Relaxed structures: RhAl3

In RhAl3, every Al atom was replaced by Ga, In or Ta. Each began in the structure of RhAl3, and the atoms and the lattice relaxed within its symmetry.

RhAl3 (Pm-3m), relaxed in optB88-vdW (VASP):
{"group": "Pm-3m", "cell": {"a": 3.873}, "sites": [["Al", "3c", 0, 0.5, 0.5], ["Rh", "1a", 0, 0, 0]]}

RhGa3 (Pm-3m), unstable to distortion according to a learned potential, relaxed in optB88-vdW (VASP):
{"group": "Pm-3m", "cell": {"a": 3.957}, "sites": [["Ga", "3c", 0, 0.5, 0.5], ["Rh", "1a", 0, 0, 0]]}

RhGa3 (Pm-3m), unstable to distortion according to a learned potential, relaxed in PBE (CP2K):
{"group": "Pm-3m", "cell": {"a": 3.964}, "sites": [["Ga", "3c", 0, 0.5, 0.5], ["Rh", "1a", 0, 0, 0]]}

RhIn3 (Pm-3m), unstable to distortion according to a learned potential, relaxed in r2SCAN (our DFT code):
{"group": "Pm-3m", "cell": {"a": 4.291}, "sites": [["In", "3c", 0, 0.5, 0.5], ["Rh", "1a", 0, 0, 0]]}

RhIn3 (Pm-3m), unstable to distortion according to a learned potential, relaxed in PBEsol (our DFT code):
{"group": "Pm-3m", "cell": {"a": 4.266}, "sites": [["In", "3c", 0, 0.5, 0.5], ["Rh", "1a", 0, 0, 0]]}

RhIn3 (Pm-3m), unstable to distortion according to a learned potential, relaxed in optB88-vdW (VASP):
{"group": "Pm-3m", "cell": {"a": 4.357}, "sites": [["In", "3c", 0, 0.5, 0.5], ["Rh", "1a", 0, 0, 0]]}

RhIn3 (Pm-3m), unstable to distortion according to a learned potential, relaxed in PBE (CP2K):
{"group": "Pm-3m", "cell": {"a": 4.37}, "sites": [["In", "3c", 0, 0.5, 0.5], ["Rh", "1a", 0, 0, 0]]}

RhTa3 (Pm-3m), unstable to distortion according to a learned potential, relaxed in r2SCAN (our DFT code):
{"group": "Pm-3m", "cell": {"a": 4.086}, "sites": [["Rh", "1a", 0, 0, 0], ["Ta", "3c", 0, 0.5, 0.5]]}

RhTa3 (Pm-3m), unstable to distortion according to a learned potential, relaxed in PBEsol (our DFT code):
{"group": "Pm-3m", "cell": {"a": 4.059}, "sites": [["Rh", "1a", 0, 0, 0], ["Ta", "3c", 0, 0.5, 0.5]]}

RhTa3 (Pm-3m), unstable to distortion according to a learned potential, relaxed in optB88-vdW (VASP):
{"group": "Pm-3m", "cell": {"a": 4.1}, "sites": [["Rh", "1a", 0, 0, 0], ["Ta", "3c", 0, 0.5, 0.5]]}

RhTa3 (Pm-3m), unstable to distortion according to a learned potential, relaxed in PBE (CP2K):
{"group": "Pm-3m", "cell": {"a": 4.102}, "sites": [["Rh", "1a", 0, 0, 0], ["Ta", "3c", 0, 0.5, 0.5]]}

RhGa3 (Pm-3m), held on the lattice of RhAl3, relaxed in r2SCAN (our DFT code):
{"group": "Pm-3m", "cell": {"a": 3.845}, "sites": [["Ga", "3c", 0, 0.5, 0.5], ["Rh", "1a", 0, 0, 0]]}

RhGa3 (Pm-3m), held on the lattice of RhAl3, relaxed in PBEsol (our DFT code):
{"group": "Pm-3m", "cell": {"a": 3.842}, "sites": [["Ga", "3c", 0, 0.5, 0.5], ["Rh", "1a", 0, 0, 0]]}

RhGa3 (Pm-3m), held on the lattice of RhAl3, relaxed in optB88-vdW (VASP):
{"group": "Pm-3m", "cell": {"a": 3.873}, "sites": [["Ga", "3c", 0, 0.5, 0.5], ["Rh", "1a", 0, 0, 0]]}

RhGa3 (Pm-3m), held on the lattice of RhAl3, relaxed in PBE (CP2K):
{"group": "Pm-3m", "cell": {"a": 3.875}, "sites": [["Ga", "3c", 0, 0.5, 0.5], ["Rh", "1a", 0, 0, 0]]}
